Relaxed structures: TaNbC2

In TaNbC2, one C atom in 16 (next to 2 Nb and 4 Ta) was replaced by O or P. All runs used one cell of 32 atoms, in which the atoms and the lattice relaxed.

O substituting for C (next to 2 Nb and 4 Ta) in TaNbC2 (Pmm2), 1 in 16, relaxed in PBEsol (VASP):
{"group": "Fmm2", "cell": {"a": 11.447, "b": 12.075, "c": 10.465}, "sites": [["C", "4a", 0, 0, 0.2911], ["C", "8b", 0.25, 0.25, 0.2887], ["C", "8c", 0, 0.1238, 0.5443], ["C", "8c", 0, 0.1251, 0.0408], ["C", "8c", 0, 0.2476, 0.7916], ["C", "8d", 0.2477, 0, 0.7907], ["C", "16e", 0.2498, 0.1247, 0.0432], ["Nb", "8d", 0.1244, 0, 0.4583], ["Nb", "8d", 0.1276, 0, 0.9615], ["Nb", "16e", 0.1247, 0.2493, 0.4589], ["O", "4a", 0, 0, 0.7897], ["Ta", "16e", 0.1248, 0.1251, 0.2075], ["Ta", "16e", 0.1271, 0.1266, 0.7073]]}

P substituting for C (next to 2 Nb and 4 Ta) in TaNbC2 (Pmm2), 1 in 16, relaxed in PBEsol (VASP):
{"group": "Fmm2", "cell": {"a": 11.554, "b": 12.196, "c": 10.568}, "sites": [["C", "4a", 0, 0, 0.2913], ["C", "8b", 0.25, 0.25, 0.2921], ["C", "8c", 0, 0.1257, 0.5399], ["C", "8c", 0, 0.1269, 0.0446], ["C", "8c", 0, 0.2486, 0.2908], ["C", "8d", 0.25, 0, 0.7909], ["C", "16e", 0.2499, 0.1265, 0.0418], ["Nb", "8d", 0.1221, 0, 0.4589], ["Nb", "8d", 0.1329, 0, 0.9691], ["Nb", "16e", 0.1241, 0.2485, 0.9572], ["P", "4a", 0, 0, 0.793], ["Ta", "16e", 0.123, 0.1227, 0.2095], ["Ta", "16e", 0.1317, 0.1332, 0.7023]]}
